Relaxed structures: PbTi2SnO6

In PbTi2SnO6, every Pb atom was replaced by Ca, Ge, Sr or Ba. Each began in the structure of PbTi2SnO6, and the atoms and the lattice relaxed within its symmetry.

CaTi2SnO6 (P4/mmm), unstable to distortion according to a learned potential, relaxed in PBEsol:
{"group": "P4/mmm", "cell": {"a": 3.868, "c": 7.751}, "sites": [["Ca", "1b", 0, 0, 0.5], ["O", "1c", 0.5, 0.5, 0], ["O", "1d", 0.5, 0.5, 0.5], ["O", "4i", 0, 0.5, 0.2594], ["Sn", "1a", 0, 0, 0], ["Ti", "2h", 0.5, 0.5, 0.254]]}

BaTi2SnO6 (P4/mmm), held on the lattice of PbTi2SnO6, relaxed in PBEsol:
{"group": "P4/mmm", "cell": {"a": 3.91, "c": 7.818}, "sites": [["Ba", "1b", 0, 0, 0.5], ["O", "1c", 0.5, 0.5, 0], ["O", "1d", 0.5, 0.5, 0.5], ["O", "4i", 0, 0.5, 0.2451], ["Sn", "1a", 0, 0, 0], ["Ti", "2h", 0.5, 0.5, 0.246]]}
